Relaxed structures from a DFT study of interstitial P in MgO (Fm-3m)

They can include metastable forms and reference structures, such as a clean host or a free molecule. Learned potentials proposed many of the starting structures, and made any amorphous part.

A periodic cell (Mg39O39P, charge +3), relaxed in HSE06:
79
Lattice="-6.306 4.204 6.306 -6.306 -6.306 4.204 6.306 4.204 6.306" pbc="T T T"
Mg -1.893 0.032 1.906
O -2.101 -2.044 2.107
O 0.06 0.014 2.078
P -3.722 0.478 3.727
O -2.157 0.225 3.986
O -3.977 2.043 3.981
Mg -4.198 -4.271 4.194
O -4.191 -2.28 4.19
Mg -2.11 -2.188 4.189
Mg 0.094 0.037 4.184
O 0.065 2.15 4.17
Mg 2.123 2.083 4.233
Mg -1.89 2.305 4.162
Mg -4.994 -0.783 4.985
O -6.187 -1.979 6.191
O -2.095 2.106 6.245
Mg -6.244 -4.189 6.255
O -4.177 -4.25 6.308
O -2.09 -2.071 6.27
O -0.027 0.03 6.258
O -6.282 2.116 6.267
Mg 0.025 2.126 6.312
O 2.106 2.147 6.348
O 0.044 4.215 6.332
Mg -2.105 0.027 6.379
Mg -4.186 2.095 6.378
Mg -4.063 -2.299 6.485
O -4.186 0.024 6.471
Mg -6.5 0.148 6.499
O -4.179 -2.107 8.431
Mg -2.058 -2.091 8.408
O -8.356 -2.046 8.365
Mg -6.247 -2.039 8.415
Mg -8.43 0.016 8.435
Mg -4.195 0.024 8.446
O -2.064 0.013 8.407
Mg 0.015 -0.03 8.358
Mg 2.118 2.018 8.421
Mg -6.288 2.137 8.441
O -4.202 2.128 8.412
Mg -2.122 2.119 8.374
O 0.031 2.132 8.395
Mg -4.18 4.207 8.388
O -2.116 4.198 8.373
Mg -0.089 4.217 8.412
O -6.326 0.037 8.452
O 2.331 4.428 8.468
O -10.482 -2.15 10.432
Mg -4.188 -2.089 10.438
Mg -0.188 1.897 10.365
Mg -8.392 -2.095 10.494
O -2.083 -2.097 10.462
O 0.002 -0.059 10.467
O -8.395 -0.022 10.508
Mg -6.313 0.006 10.508
O -4.202 0.012 10.473
Mg -2.106 -0.013 10.464
O -2.14 2.093 10.477
O -6.335 2.155 10.505
Mg -4.205 2.153 10.466
O -4.194 4.224 10.513
Mg -2.156 4.212 10.496
O -0.175 4.223 10.488
O -2.123 6.333 10.488
Mg -0.094 6.294 10.476
Mg -4.181 0.202 12.419
O -2.016 0.078 12.548
Mg -8.386 -0.034 12.592
O -6.26 -0.003 12.605
Mg -6.312 2.129 12.58
O -4.194 2.155 12.581
Mg -2.079 2.16 12.56
Mg -4.207 4.227 12.603
O -2.144 4.245 12.632
Mg -2.136 6.336 12.595
O -6.258 2.063 14.666
Mg -4.172 2.179 14.662
O -4.206 4.196 14.69
Mg -6.246 2.084 16.744

A periodic cell (Mg39O39P, charge +2, net moment 1 μB), relaxed in HSE06:
79
Lattice="-6.306 4.204 6.306 -6.306 -6.306 4.204 6.306 4.204 6.306" pbc="T T T"
Mg -1.912 0.033 1.929
O -2.102 -2.039 2.103
O 0.054 0.017 2.074
P -3.625 0.545 3.624
O -4.128 2.142 4.112
Mg -4.192 -4.26 4.191
O -4.201 -2.279 4.199
Mg -2.103 -2.136 4.199
Mg 0.08 0.025 4.196
O -1.997 0.058 4.2
Mg 2.125 2.084 4.228
O 0.062 2.155 4.164
Mg -1.907 2.277 4.174
Mg -4.903 -0.698 4.898
O -6.187 -1.979 6.192
Mg -6.245 -4.188 6.258
O -4.179 -4.243 6.312
O -2.089 -2.093 6.293
Mg -2.096 0.019 6.342
O 0.004 0.022 6.285
O -6.294 2.114 6.286
Mg -4.186 2.097 6.336
O -2.09 2.115 6.252
Mg 0.023 2.119 6.306
O 2.106 2.123 6.32
Mg -4.085 -2.276 6.468
O -4.196 0.016 6.468
Mg -6.48 0.121 6.476
O 2.098 4.268 8.32
O -8.358 -2.054 8.363
O -4.18 -2.106 8.429
Mg -2.059 -2.093 8.405
Mg -6.255 -2.042 8.41
Mg -8.433 0.027 8.437
O -6.327 0.036 8.443
Mg -4.191 0.025 8.438
O -2.073 0.012 8.401
Mg 0.015 -0.02 8.364
Mg -6.287 2.135 8.432
O -4.199 2.129 8.399
Mg -2.116 2.118 8.367
O 0.007 2.111 8.395
Mg 2.105 2.067 8.414
Mg -4.179 4.207 8.384
O -2.106 4.205 8.376
Mg -0.049 4.211 8.401
Mg -4.203 -2.097 10.448
Mg -0.172 1.922 10.39
O -10.485 -2.127 10.457
Mg -8.391 -2.089 10.496
O -6.291 -2.091 10.503
O -2.082 -2.093 10.47
O -8.395 -0.006 10.507
Mg -6.317 0.011 10.503
O -4.199 0.019 10.469
Mg -2.105 -0.009 10.46
O 0.001 -0.049 10.472
O -6.307 2.13 10.505
Mg -4.204 2.147 10.465
O -2.14 2.097 10.477
O -4.193 4.22 10.506
Mg -2.148 4.216 10.491
O -0.17 4.215 10.499
O -2.11 6.328 10.494
Mg -0.05 6.297 10.483
Mg -4.193 0.178 12.431
O -2.009 0.089 12.54
Mg -8.38 -0.022 12.595
O -6.269 0.008 12.599
Mg -6.307 2.127 12.589
O -4.188 2.147 12.579
Mg -2.082 2.16 12.565
Mg -4.205 4.226 12.608
O -2.139 4.239 12.632
Mg -2.128 6.333 12.593
O -6.269 2.082 14.678
Mg -4.176 2.168 14.672
O -4.2 4.206 14.695
Mg -6.253 2.091 16.754

A periodic cell (Mg39O39P, charge +1), relaxed in HSE06:
79
Lattice="-6.306 4.204 6.306 -6.306 -6.306 4.204 6.306 4.204 6.306" pbc="T T T"
Mg -2.176 -0.104 2.134
O -0.016 -0.101 2.105
O -2.153 -2.148 2.157
Mg -4.182 -4.37 4.129
O 0.004 2.091 4.138
Mg -2.054 -2.155 4.245
Mg -4.234 0.009 4.243
O -2.119 -0.044 4.211
Mg 0.038 -0.03 4.193
O -4.196 2.09 4.193
Mg -2.114 2.116 4.188
Mg 2.132 2.102 4.172
O -4.383 -2.281 4.351
P -5.043 -2.893 5.969
Mg -6.586 -4.507 6.232
O -3.914 -4.427 6.231
O -6.52 -1.825 6.207
Mg -1.944 0.136 6.237
O -1.917 -2.095 6.306
O 0.046 0.017 6.284
Mg -6.316 0.092 6.293
O -4.177 0.152 6.306
O -6.319 2.1 6.311
Mg -4.19 2.129 6.297
O -2.06 2.125 6.276
Mg 0.037 2.124 6.274
O 2.092 2.089 6.306
Mg -6.294 4.135 6.299
O -4.191 4.147 6.284
Mg -2.063 4.194 6.302
O 0.016 4.193 6.3
O 4.202 4.149 6.376
Mg 2.1 4.18 6.368
Mg -3.597 -1.531 6.882
O -2.168 -0.068 8.319
O -8.399 -2.113 8.39
Mg -6.291 -2.09 8.391
Mg -0.004 -0.053 8.377
Mg -8.396 -0.025 8.399
O -6.287 0.009 8.415
Mg 2.064 2.03 8.377
Mg -6.324 2.081 8.421
O -4.201 2.111 8.418
Mg -2.109 2.088 8.371
O -0.009 2.052 8.385
Mg -4.151 4.133 8.408
O -2.042 4.138 8.403
Mg 0.004 4.174 8.404
O 2.081 4.121 8.459
Mg -1.956 -2.177 8.571
O -4.137 -2.058 8.611
Mg -4.256 0.124 8.554
O -0.142 -0.143 10.374
Mg -0.166 2.086 10.399
O -8.377 -0.018 10.482
Mg -6.3 -0.02 10.517
Mg -2.159 -0.045 10.484
O -6.282 2.087 10.508
Mg -4.206 2.118 10.532
O -2.155 2.068 10.472
O -4.194 4.201 10.501
Mg -2.102 4.212 10.503
O 0.003 4.204 10.482
O -2.072 6.305 10.522
Mg 0.023 6.278 10.495
O -4.213 0.006 10.558
Mg -8.301 -0.029 12.606
O -6.274 -0.03 12.603
Mg -4.222 -0.022 12.623
O -2.187 -0.043 12.61
Mg -6.242 2.088 12.61
O -4.202 2.103 12.614
Mg -2.171 2.126 12.596
Mg -4.197 4.214 12.6
O -2.145 4.238 12.611
Mg -2.129 6.277 12.629
O -6.264 2.051 14.706
Mg -4.192 2.069 14.695
O -4.206 4.171 14.713

A periodic cell (Mg39O39P, net moment 1 μB), relaxed in HSE06:
79
Lattice="-6.306 4.204 6.306 -6.306 -6.306 4.204 6.306 4.204 6.306" pbc="T T T"
O -2.123 -2.123 2.11
Mg -2.132 -0.03 2.092
O -0.069 -0.05 2.081
Mg -4.242 -4.171 3.903
O -4.21 -2.086 4.165
Mg -2.084 -2.09 4.217
Mg -4.207 0.014 4.163
O -2.111 0.028 4.171
Mg 0.013 0.019 4.162
O -4.213 2.083 4.19
Mg -2.133 2.106 4.224
O -0.016 2.121 4.204
Mg 2.122 2.109 4.41
P -4.433 -4.513 6.128
O -1.938 -1.955 6.232
Mg -4.286 -1.896 6.233
O -4.218 4.138 6.228
Mg -6.638 -4.127 6.263
O -6.361 -2.059 6.299
Mg -6.341 0.024 6.3
O -4.221 0.035 6.277
Mg -2.074 0.023 6.271
O 0.029 0.048 6.276
O -6.286 2.092 6.335
Mg -4.214 2.074 6.277
O -2.112 2.099 6.305
Mg -0.019 2.115 6.31
O 2.102 2.113 6.347
Mg -2.131 4.206 6.313
O -0.031 4.205 6.327
O 4.186 4.197 6.308
O -3.544 -3.479 6.912
Mg -2.146 -2.143 8.337
Mg -0.053 -0.033 8.347
O -8.421 -2.108 8.403
Mg -6.31 -2.095 8.424
Mg -8.392 -0.011 8.387
O -6.332 0.002 8.402
Mg -4.22 -0.011 8.422
O -2.127 -0.013 8.365
O -4.193 1.983 8.413
Mg -2.053 2.039 8.405
Mg -6.336 2.077 8.409
O 0.011 2.077 8.395
Mg 2.098 2.121 8.377
O -2.037 4.129 8.425
Mg 0.016 4.163 8.411
O 2.091 4.196 8.4
Mg -4.1 3.848 8.481
O -4.274 -1.986 8.555
Mg -2.155 -0.029 10.443
O -0.114 -0.006 10.39
Mg -4.217 -2.067 10.539
Mg -0.01 -2.098 10.503
O -8.414 0 10.505
Mg -6.297 -0.004 10.486
O -4.22 0.014 10.537
O -6.282 2.098 10.482
O -2.115 2.087 10.509
Mg -0.021 2.08 10.49
Mg -2.078 4.197 10.529
O 0.019 4.179 10.508
Mg 0.022 6.303 10.543
Mg -4.206 2.055 10.557
O -4.182 4.149 10.564
O -1.981 6.241 10.634
Mg -8.198 -0.044 12.611
O -6.262 -0.015 12.606
Mg -4.229 -0.006 12.611
O -2.215 0.01 12.605
Mg -6.276 2.142 12.59
O -4.213 2.096 12.62
Mg -2.15 2.142 12.611
Mg -4.207 4.196 12.61
O -2.11 4.2 12.626
Mg -2.069 6.314 12.641
O -4.208 4.194 14.624
O -6.304 2.09 14.692
Mg -4.219 2.06 14.685

A periodic cell (Mg39O39P, charge -1), relaxed in HSE06:
79
Lattice="-6.306 4.204 6.306 -6.306 -6.306 4.204 6.306 4.204 6.306" pbc="T T T"
O -2.13 -2.123 2.092
O -0.095 -0.084 2.079
Mg -2.134 -0.03 2.081
Mg -4.181 -4.182 3.938
O -4.197 -2.046 4.121
Mg -2.079 -2.084 4.19
Mg -4.203 0.008 4.157
O -2.113 0.037 4.156
Mg 0.002 0.011 4.167
O -4.214 2.075 4.18
Mg -2.141 2.105 4.231
O -0.082 2.119 4.272
Mg 2.042 2.069 4.372
P -4.37 -4.369 6.148
Mg -4.276 -1.932 6.22
O -1.912 -1.919 6.167
O -4.222 4.109 6.21
Mg -6.58 -4.17 6.335
O -6.385 -2.038 6.306
Mg -6.34 0.019 6.294
O -4.216 0.024 6.276
Mg -2.075 0.026 6.271
O 0.034 0.047 6.288
O -6.275 2.085 6.339
Mg -4.217 2.072 6.283
O -2.128 2.093 6.316
Mg -0.035 2.114 6.324
O 2.089 2.108 6.335
Mg -2.139 4.204 6.316
O -0.042 4.203 6.343
O 4.177 4.191 6.299
O -3.414 -3.407 7.069
Mg -2.193 -2.201 8.301
O -8.43 -2.112 8.403
Mg -6.324 -2.089 8.428
Mg -8.385 -0.013 8.378
O -6.328 0.02 8.389
Mg -4.222 0.005 8.417
O -2.132 -0.016 8.367
Mg -0.055 -0.044 8.362
O -4.193 2.023 8.414
Mg -6.335 2.079 8.402
Mg -2.075 2.054 8.411
O 0.003 2.07 8.399
Mg 2.091 2.115 8.373
O -2.04 4.121 8.423
Mg 0.008 4.163 8.417
O 2.087 4.204 8.384
Mg -4.167 3.936 8.453
O -4.337 -1.939 8.59
O -8.343 0.003 10.438
Mg -2.141 -0.037 10.45
O -0.101 -0.025 10.406
Mg -4.226 -2.071 10.534
Mg -0.012 -2.101 10.498
Mg -6.286 -0.002 10.474
O -4.214 0.029 10.543
O -6.269 2.101 10.471
Mg -4.201 2.071 10.544
O -2.111 2.082 10.508
Mg -0.006 2.057 10.505
Mg -2.081 4.197 10.524
O 0.031 4.164 10.503
Mg 0.024 6.293 10.537
O -4.192 4.133 10.577
O -1.926 6.186 10.685
Mg -8.23 -0.061 12.545
O -6.27 -0.015 12.6
Mg -4.223 -0.005 12.605
O -2.19 0.006 12.605
Mg -6.277 2.137 12.584
O -4.212 2.089 12.622
Mg -2.14 2.128 12.607
Mg -4.206 4.193 12.615
O -2.119 4.186 12.635
Mg -2.076 6.304 12.635
O -4.209 4.189 14.637
O -6.312 2.082 14.683
Mg -4.225 2.06 14.687

A periodic cell (Mg39O39P, charge -2, net moment 1 μB), relaxed in HSE06:
79
Lattice="-6.306 4.204 6.306 -6.306 -6.306 4.204 6.306 4.204 6.306" pbc="T T T"
O -2.144 -2.128 2.08
O -0.129 -0.115 2.11
Mg -2.14 -0.032 2.079
Mg -4.197 -4.199 3.975
O -4.204 -2.04 4.094
O -2.131 0.048 4.139
Mg -6.285 -6.282 4.226
Mg -2.087 -2.097 4.169
Mg -4.205 -0.006 4.158
Mg -0.007 0.001 4.174
O -4.218 2.065 4.168
Mg -2.141 2.102 4.219
O -0.108 2.105 4.279
Mg 2.055 2.081 4.346
O -1.857 -1.871 6.085
P -4.329 -4.338 6.174
Mg -4.264 -1.96 6.24
O -4.191 4.081 6.179
Mg -6.546 -4.198 6.314
O -6.409 -2.032 6.293
Mg -6.346 0.012 6.288
O -4.22 0.022 6.273
Mg -2.078 0.024 6.256
O 0.047 0.054 6.295
Mg -4.21 2.069 6.281
O -2.129 2.077 6.311
Mg -0.033 2.115 6.314
O 2.091 2.109 6.333
Mg -2.137 4.2 6.317
O 4.177 4.194 6.297
O -6.257 2.088 6.351
O -0.06 4.196 6.357
O -3.277 -3.261 7.216
Mg -2.156 -2.173 8.338
O -8.435 -2.121 8.394
Mg -6.344 -2.097 8.416
Mg -8.397 -0.02 8.38
O -6.347 0.036 8.378
Mg -4.239 0.012 8.411
O -2.144 -0.015 8.359
Mg -0.055 -0.036 8.356
O -4.193 2.034 8.407
Mg -6.339 2.077 8.403
Mg -2.08 2.056 8.405
O 0.001 2.071 8.386
Mg 2.083 2.106 8.372
Mg -4.188 3.972 8.433
O -2.036 4.095 8.416
Mg -0.005 4.165 8.418
O 2.083 4.207 8.376
O -4.422 -1.883 8.645
O -8.334 -0.011 10.411
Mg -2.147 -0.03 10.449
O -0.131 0.002 10.373
Mg -4.24 -2.072 10.538
Mg -6.294 -0.011 10.471
O -6.254 2.084 10.456
Mg -4.203 2.077 10.534
O -2.12 2.08 10.502
Mg -0.003 2.06 10.502
O 0.043 4.149 10.497
Mg -2.092 4.181 10.517
Mg 0.028 6.287 10.542
O -4.213 0.043 10.555
O -4.205 4.109 10.588
O -1.874 6.109 10.737
Mg -8.26 -0.041 12.563
O -6.275 -0.016 12.602
Mg -4.225 -0.007 12.602
O -2.18 0.002 12.595
Mg -6.271 2.131 12.571
O -4.213 2.082 12.627
Mg -2.137 2.116 12.602
Mg -4.204 4.196 12.613
O -2.131 4.167 12.65
Mg -2.071 6.298 12.639
O -4.216 4.183 14.649
O -6.308 2.085 14.686
Mg -4.222 2.058 14.684

A periodic cell (Mg39O39P, charge -3), relaxed in HSE06:
79
Lattice="-6.306 4.204 6.306 -6.306 -6.306 4.204 6.306 4.204 6.306" pbc="T T T"
O -2.116 -2.162 2.099
Mg -2.1 -0.073 2.104
O -0.067 -0.101 2.095
Mg -4.209 -4.249 4.081
O -4.239 -2.062 4.075
Mg -4.25 0.006 4.082
O -4.195 2.111 4.103
Mg -2.088 -2.185 4.189
O -2.113 -0.059 4.175
Mg 0.009 -0.056 4.178
Mg -2.142 2.035 4.227
O -0.137 2.011 4.279
Mg 2.036 2.087 4.412
O -4.618 0.211 5.909
O -1.675 -2.312 6.053
Mg -4.423 -1.841 6.112
Mg -6.451 0.024 6.247
O -4.218 4.083 6.23
Mg -6.438 -4.245 6.309
O -6.455 -2.057 6.275
Mg -2.004 -0.116 6.279
O 0.047 -0.031 6.305
Mg -4.241 2.034 6.266
O -2.14 2.023 6.298
O -6.383 2.138 6.324
Mg -0.044 2.067 6.328
Mg -2.14 4.158 6.31
O 4.181 4.179 6.34
Mg 6.277 4.185 6.288
P -4.161 -4.144 6.35
O 2.098 2.003 6.402
O -0.098 4.157 6.376
Mg 2.079 4.174 6.417
O -3.243 -1.057 7.234
Mg -2.204 -2.187 8.276
O -8.429 -2.158 8.388
Mg -6.338 -2.182 8.42
Mg -8.393 -0.055 8.381
O -6.317 -0.045 8.376
Mg 0.005 -0.046 8.418
Mg -6.307 2.039 8.38
O -4.207 2.031 8.376
Mg -2.098 2.052 8.398
O 0.045 2.085 8.384
Mg 2.097 2.057 8.399
Mg -4.224 4.06 8.378
O -2.092 4.083 8.379
Mg -0.032 4.135 8.393
O 2.118 4.173 8.39
Mg -4.214 -0.112 8.463
O -1.878 0.173 8.629
O -4.463 -2.293 8.802
O -8.348 -0.084 10.376
O -6.207 2.051 10.409
O -0.132 4.164 10.394
Mg -6.295 -0.048 10.471
O -4.201 -0.018 10.537
Mg -2.091 -0.039 10.51
O -0.014 -0.045 10.5
Mg -4.184 2.054 10.481
O -2.142 2.11 10.546
Mg -0.063 2.066 10.464
Mg -2.164 4.211 10.457
Mg 0.01 6.264 10.526
O -4.221 4.105 10.58
O -2.025 6.271 10.598
O -6.199 -0.112 12.592
Mg -8.196 -0.024 12.552
Mg -4.184 -0.036 12.588
O -2.128 -0.045 12.605
Mg -6.165 2.053 12.586
O -4.176 2.062 12.611
Mg -2.136 2.091 12.598
Mg -4.206 4.158 12.627
O -2.155 4.195 12.625
Mg -2.113 6.315 12.621
Mg -4.206 2.036 14.703
O -6.275 2.059 14.701
O -4.204 4.135 14.698

A periodic cell (Mg39O39P, charge +5), relaxed in DD-RSH-CAM:
79
Lattice="-6.306 4.204 6.306 -6.306 -6.306 4.204 6.306 4.204 6.306" pbc="T T T"
Mg -1.753 -0.325 1.762
O -2.095 -2.142 2.119
O 0.066 -0.005 2.109
P -3.155 1.049 3.151
O -2.278 0.194 4.036
O -4.032 1.935 4.005
Mg -4.207 -4.233 4.206
O -4.204 -2.159 4.208
Mg -2.105 -2.24 4.208
Mg 0.146 0.013 4.205
O 0.066 2.104 4.192
Mg 2.132 2.099 4.202
Mg -4.555 -0.337 4.524
Mg -1.753 2.422 4.538
O -4.184 4.158 6.243
Mg -6.161 -4.22 6.3
O -4.178 -4.221 6.292
O -6.33 -2.132 6.296
O -2.123 -2.043 6.258
O -4.212 0.018 6.342
O -0.039 0.045 6.271
O -6.283 2.108 6.275
O 0.022 4.195 6.332
Mg -4.179 -2.177 6.363
Mg -6.384 0.033 6.37
Mg -2.114 0.027 6.431
Mg -4.203 2.107 6.44
O -2.104 2.108 6.359
Mg 0.09 2.112 6.408
O 2.122 2.146 6.364
O -8.402 -2.066 8.386
O -4.192 -2.1 8.381
Mg -2.101 -2.109 8.378
Mg -6.231 -2.037 8.371
Mg -8.411 -0.002 8.406
O -6.307 -0.002 8.406
Mg -4.203 -0.002 8.406
O -2.087 -0.001 8.405
Mg -0.001 -0.001 8.405
Mg -6.23 2.034 8.44
Mg 2.112 1.974 8.434
O -4.192 2.097 8.43
Mg -2.1 2.106 8.433
Mg -4.174 4.205 8.405
O -2.13 4.191 8.421
Mg -0.147 4.199 8.42
O 0.037 2.134 8.451
O 2.278 4.366 8.6
Mg -4.203 -2.11 10.371
Mg -6.384 -0.036 10.441
Mg -2.114 -0.029 10.38
Mg -4.179 2.174 10.448
O -2.104 -2.11 10.451
O -8.422 -0.026 10.504
O -4.212 -0.021 10.47
O -0.039 -0.048 10.54
Mg -0.092 1.996 10.519
O -6.331 2.129 10.515
O -4.178 4.218 10.519
Mg -2.134 4.202 10.505
O -0.068 4.212 10.511
O -2.13 6.316 10.492
Mg -0.147 6.308 10.493
Mg -8.435 -2.044 10.581
O -2.124 2.04 10.553
Mg -4.555 0.336 12.287
Mg -2.128 6.245 12.536
Mg -8.44 -0.001 12.611
O -6.374 -0.011 12.605
Mg -6.397 2.205 12.598
O -4.204 2.157 12.603
Mg -2.105 2.236 12.603
Mg -4.208 4.231 12.604
O -2.116 4.227 12.613
O -2.28 -0.197 12.774
O -6.269 2.068 14.665
Mg -4.195 2.228 14.683
O -4.221 4.203 14.711
Mg -6.217 2.089 16.709

A periodic cell (Mg39O39P, charge +4, net moment 1 μB), relaxed in DD-RSH-CAM:
79
Lattice="-6.306 4.204 6.306 -6.306 -6.306 4.204 6.306 4.204 6.306" pbc="T T T"
Mg -1.88 0.009 1.895
O -2.098 -2.037 2.107
O 0.055 0.015 2.099
P -3.707 0.497 3.717
O -2.248 0.174 4.041
O -4.033 1.958 4.031
Mg -4.193 -4.248 4.197
O -4.16 -2.201 4.169
Mg -2.087 -2.21 4.188
Mg 0.152 0.027 4.197
O 0.063 2.135 4.166
Mg 2.132 2.076 4.225
Mg -1.874 2.318 4.187
Mg -5.056 -0.836 5.041
O -6.191 -1.982 6.185
O -2.091 2.112 6.239
Mg -6.251 -4.204 6.261
O -4.178 -4.246 6.294
O -2.079 -2.075 6.271
O -0.02 0.03 6.256
O -6.285 2.13 6.272
Mg 0.031 2.127 6.314
O 2.108 2.154 6.34
Mg -2.087 0.03 6.399
O -4.158 0.061 6.386
Mg -4.185 2.121 6.399
Mg -4.025 -2.322 6.487
Mg -6.52 0.19 6.514
O -8.37 -2.053 8.361
O -4.181 -2.099 8.402
Mg -2.052 -2.089 8.409
Mg -6.248 -2.035 8.403
Mg -8.425 0.017 8.437
O -6.314 0.038 8.44
Mg -4.19 0.03 8.42
O -2.07 0.013 8.405
Mg 0.012 -0.03 8.353
Mg 2.118 2.005 8.405
O -4.198 2.126 8.41
Mg -2.126 2.123 8.368
O 0.024 2.127 8.393
Mg -4.17 4.215 8.388
O -2.109 4.199 8.375
Mg -0.107 4.215 8.391
Mg -6.283 2.145 8.451
O 2.274 4.372 8.565
Mg -0.21 1.874 10.338
O -10.483 -2.138 10.431
Mg -4.201 -2.096 10.377
Mg -8.395 -2.088 10.492
O -6.257 -2.09 10.526
O -2.104 -2.094 10.47
O 0.002 -0.055 10.476
O -8.393 -0.019 10.503
Mg -6.306 0 10.497
O -4.198 -0.004 10.471
Mg -2.118 -0.024 10.465
O -2.135 2.091 10.485
O -6.325 2.159 10.504
Mg -4.191 2.152 10.461
O -4.17 4.222 10.514
Mg -2.134 4.216 10.496
O -0.101 4.258 10.459
O -2.118 6.334 10.486
Mg -0.114 6.316 10.474
Mg -4.21 0.213 12.403
Mg -8.379 -0.039 12.587
O -6.258 -0.003 12.598
O -2.064 0.032 12.588
Mg -6.311 2.131 12.578
O -4.19 2.147 12.598
Mg -2.088 2.157 12.564
Mg -4.193 4.228 12.6
O -2.136 4.248 12.627
Mg -2.144 6.345 12.593
O -6.257 2.071 14.669
Mg -4.182 2.232 14.672
O -4.203 4.214 14.695
Mg -6.239 2.09 16.743

A periodic cell (Mg39O39P, charge +3), relaxed in DD-RSH-CAM:
79
Lattice="-6.306 4.204 6.306 -6.306 -6.306 4.204 6.306 4.204 6.306" pbc="T T T"
Mg -1.888 0.035 1.901
O -2.104 -2.049 2.11
O 0.059 0.011 2.077
P -3.713 0.487 3.718
O -2.158 0.248 3.964
O -3.954 2.042 3.955
Mg -4.2 -4.267 4.195
O -4.195 -2.282 4.192
Mg -2.115 -2.205 4.188
Mg 0.102 0.037 4.186
Mg 2.122 2.084 4.234
O 0.066 2.151 4.174
Mg -1.884 2.308 4.159
Mg -4.986 -0.771 4.976
O -6.178 -1.973 6.185
Mg -6.247 -4.194 6.253
O -4.183 -4.249 6.31
O -2.096 -2.071 6.27
O -0.027 0.028 6.26
O -6.28 2.112 6.268
O -2.094 2.106 6.252
Mg 0.027 2.126 6.32
O 0.046 4.214 6.334
Mg -2.107 0.03 6.397
Mg -4.184 2.096 6.395
O 2.109 2.145 6.351
Mg -4.068 -2.299 6.488
O -4.187 0.027 6.474
Mg -6.496 0.145 6.499
O -4.179 -2.108 8.433
Mg -2.06 -2.094 8.411
O -8.352 -2.049 8.365
Mg -6.244 -2.037 8.419
Mg -8.426 0.008 8.436
Mg -4.195 0.026 8.444
O -2.063 0.012 8.412
Mg 0.015 -0.033 8.36
Mg 2.117 2 8.424
Mg -6.292 2.138 8.447
O -4.204 2.131 8.418
Mg -2.125 2.122 8.378
O 0.029 2.132 8.4
Mg -4.184 4.209 8.39
O -2.123 4.201 8.375
Mg -0.106 4.216 8.412
O -6.327 0.036 8.452
O 2.353 4.452 8.47
O -10.484 -2.149 10.43
Mg -4.188 -2.09 10.431
Mg -0.186 1.897 10.37
Mg -8.397 -2.098 10.496
O -2.083 -2.099 10.462
O 0.005 -0.059 10.463
O -8.396 -0.027 10.508
Mg -6.314 0 10.508
O -4.202 0.013 10.468
Mg -2.103 -0.013 10.464
O -2.139 2.094 10.472
O -6.34 2.156 10.505
Mg -4.203 2.155 10.466
O -4.194 4.225 10.516
Mg -2.156 4.211 10.502
O -0.18 4.225 10.486
O -2.127 6.332 10.489
Mg -0.112 6.292 10.476
Mg -4.184 0.206 12.41
O -2.004 0.091 12.536
Mg -8.396 -0.034 12.591
O -6.272 -0.005 12.605
Mg -6.317 2.128 12.578
O -4.195 2.153 12.578
Mg -2.076 2.159 12.555
Mg -4.201 4.222 12.604
O -2.139 4.244 12.637
Mg -2.137 6.335 12.599
O -6.259 2.061 14.664
Mg -4.171 2.182 14.659
O -4.204 4.189 14.689
Mg -6.243 2.08 16.739

A periodic cell (Mg39O39P, charge +2, net moment 1 μB), relaxed in DD-RSH-CAM:
79
Lattice="-6.306 4.204 6.306 -6.306 -6.306 4.204 6.306 4.204 6.306" pbc="T T T"
Mg -1.839 0.042 1.873
O -2.109 -2.019 2.112
O 0.082 0.008 2.071
P -3.537 0.392 3.5
O -3.928 1.941 3.918
Mg -4.192 -4.269 4.191
O -4.234 -2.314 4.227
Mg -2.117 -2.127 4.211
Mg 0.076 0.036 4.222
Mg 2.116 2.087 4.239
O 0.074 2.168 4.178
Mg -1.9 2.254 4.201
O -1.95 0.199 4.318
Mg -4.882 -0.681 4.877
O -6.194 -1.982 6.198
O -4.184 -4.251 6.319
Mg -6.241 -4.194 6.266
O -2.112 -2.081 6.297
O 0.022 0.022 6.313
O -6.278 2.115 6.27
O -2.088 2.139 6.301
Mg 0.025 2.13 6.328
O 2.104 2.137 6.339
Mg -2.095 0.04 6.356
Mg -4.169 2.087 6.381
Mg -4.11 -2.282 6.469
O -4.208 0.035 6.46
Mg -6.474 0.118 6.465
O 1.96 4.423 8.275
O -8.368 -2.065 8.359
O -4.186 -2.098 8.432
Mg -2.074 -2.089 8.405
Mg -6.262 -2.045 8.415
Mg -8.431 0.024 8.434
O -6.34 0.042 8.437
Mg -4.197 0.025 8.435
O -2.071 0.009 8.403
Mg 0.017 -0.02 8.369
Mg -6.282 2.133 8.443
O -4.197 2.133 8.413
Mg -2.108 2.125 8.386
O 0.012 2.12 8.415
Mg 2.095 2.054 8.425
Mg -4.175 4.208 8.403
O -2.112 4.215 8.389
Mg -0.069 4.236 8.404
O -10.482 -2.151 10.423
Mg -0.155 1.908 10.411
Mg -8.396 -2.094 10.499
O -6.316 -2.081 10.492
Mg -4.228 -2.078 10.453
O -2.086 -2.096 10.454
O 0.006 -0.066 10.464
O -8.406 -0.006 10.502
Mg -6.333 0.019 10.498
O -4.207 0.043 10.452
Mg -2.106 -0.008 10.458
O -6.323 2.143 10.507
Mg -4.203 2.146 10.471
O -2.127 2.098 10.482
O -4.194 4.219 10.521
Mg -2.147 4.212 10.505
O -0.166 4.237 10.514
O -2.128 6.331 10.504
Mg -0.099 6.288 10.471
Mg -4.243 0.165 12.416
O -1.985 0.059 12.52
Mg -8.403 -0.013 12.594
O -6.327 0.043 12.6
Mg -6.322 2.13 12.59
O -4.19 2.134 12.584
Mg -2.083 2.132 12.567
Mg -4.202 4.224 12.613
O -2.137 4.24 12.639
Mg -2.139 6.335 12.598
Mg -4.157 2.173 14.65
O -6.247 2.057 14.673
O -4.194 4.197 14.696
Mg -6.233 2.079 16.729
